Relaxed structures: RhPtNiGa

In RhPtNiGa, one Pt atom in 8 was replaced by Mn, Cu or Ru. All runs used one cell of 32 atoms, in which the atoms and the lattice relaxed.

RhPtNiGa (F-43m), spin-polarized, relaxed in r2SCAN:
{"group": "F-43m", "cell": {"a": 5.976}, "sites": [["Ga", "4b", 0, 0, 0.5], ["Ni", "4a", 0, 0, 0], ["Pt", "4c", 0.25, 0.25, 0.25], ["Rh", "4d", 0.25, 0.25, 0.75]]}

Mn substituting for Pt in RhPtNiGa (F-43m), 1 in 8, spin-polarized, relaxed in r2SCAN:
{"group": "F-43m", "cell": {"a": 11.948}, "sites": [["Ga", "16e", 0.1255, 0.1255, 0.3745], ["Ga", "16e", 0.1266, 0.1266, 0.8734], ["Mn", "4a", 0, 0, 0], ["Ni", "16e", 0.1206, 0.1206, 0.1206], ["Ni", "16e", 0.1248, 0.1248, 0.6248], ["Pt", "4b", 0, 0, 0.5], ["Pt", "24g", 0.0019, 0.25, 0.25], ["Rh", "4c", 0.25, 0.25, 0.25], ["Rh", "4d", 0.25, 0.25, 0.75], ["Rh", "24f", 0, 0, 0.2479]]}

Mn substituting for Pt in RhPtNiGa (F-43m), 1 in 8, spin-polarized, relaxed in PBEsol:
{"group": "F-43m", "cell": {"a": 11.873}, "sites": [["Ga", "16e", 0.1253, 0.1253, 0.3747], ["Ga", "16e", 0.1259, 0.1259, 0.8741], ["Mn", "4a", 0, 0, 0], ["Ni", "16e", 0.1198, 0.1198, 0.1198], ["Ni", "16e", 0.1248, 0.1248, 0.6248], ["Pt", "4b", 0, 0, 0.5], ["Pt", "24g", 0.002, 0.25, 0.25], ["Rh", "4c", 0.25, 0.25, 0.25], ["Rh", "4d", 0.25, 0.25, 0.75], ["Rh", "24f", 0, 0, 0.2489]]}

Cu substituting for Pt in RhPtNiGa (F-43m), 1 in 8, spin-polarized, relaxed in r2SCAN:
{"group": "F-43m", "cell": {"a": 11.927}, "sites": [["Cu", "4a", 0, 0, 0], ["Ga", "16e", 0.1231, 0.1231, 0.8769], ["Ga", "16e", 0.1261, 0.1261, 0.3739], ["Ni", "16e", 0.1201, 0.1201, 0.1201], ["Ni", "16e", 0.1252, 0.1252, 0.6252], ["Pt", "4b", 0, 0, 0.5], ["Pt", "24g", 0.0004, 0.25, 0.25], ["Rh", "4c", 0.25, 0.25, 0.25], ["Rh", "4d", 0.25, 0.25, 0.75], ["Rh", "24f", 0, 0, 0.2509]]}

Cu substituting for Pt in RhPtNiGa (F-43m), 1 in 8, spin-polarized, relaxed in PBEsol:
{"group": "F-43m", "cell": {"a": 11.862}, "sites": [["Cu", "4a", 0, 0, 0], ["Ga", "16e", 0.1232, 0.1232, 0.8768], ["Ga", "16e", 0.1256, 0.1256, 0.3744], ["Ni", "16e", 0.1209, 0.1209, 0.1209], ["Ni", "16e", 0.1252, 0.1252, 0.6252], ["Pt", "4b", 0, 0, 0.5], ["Pt", "24g", 0.0005, 0.25, 0.25], ["Rh", "4c", 0.25, 0.25, 0.25], ["Rh", "4d", 0.25, 0.25, 0.75], ["Rh", "24f", 0, 0, 0.2502]]}

Ru substituting for Pt in RhPtNiGa (F-43m), 1 in 8, spin-polarized, relaxed in r2SCAN:
{"group": "F-43m", "cell": {"a": 11.948}, "sites": [["Ga", "16e", 0.124, 0.124, 0.876], ["Ga", "16e", 0.1254, 0.1254, 0.3746], ["Ni", "16e", 0.1227, 0.1227, 0.1227], ["Ni", "16e", 0.125, 0.125, 0.625], ["Pt", "4b", 0, 0, 0.5], ["Pt", "24g", 0.0006, 0.25, 0.25], ["Rh", "4c", 0.25, 0.25, 0.25], ["Rh", "4d", 0.25, 0.25, 0.75], ["Rh", "24f", 0, 0, 0.2505], ["Ru", "4a", 0, 0, 0]]}

Ru substituting for Pt in RhPtNiGa (F-43m), 1 in 8, spin-polarized, relaxed in PBEsol:
{"group": "F-43m", "cell": {"a": 11.883}, "sites": [["Ga", "16e", 0.1247, 0.1247, 0.3753], ["Ga", "16e", 0.1249, 0.1249, 0.8751], ["Ni", "16e", 0.1232, 0.1232, 0.1232], ["Ni", "16e", 0.1248, 0.1248, 0.6248], ["Pt", "4b", 0, 0, 0.5], ["Pt", "24g", 0.001, 0.25, 0.25], ["Rh", "4c", 0.25, 0.25, 0.25], ["Rh", "4d", 0.25, 0.25, 0.75], ["Rh", "24f", 0, 0, 0.2487], ["Ru", "4a", 0, 0, 0]]}
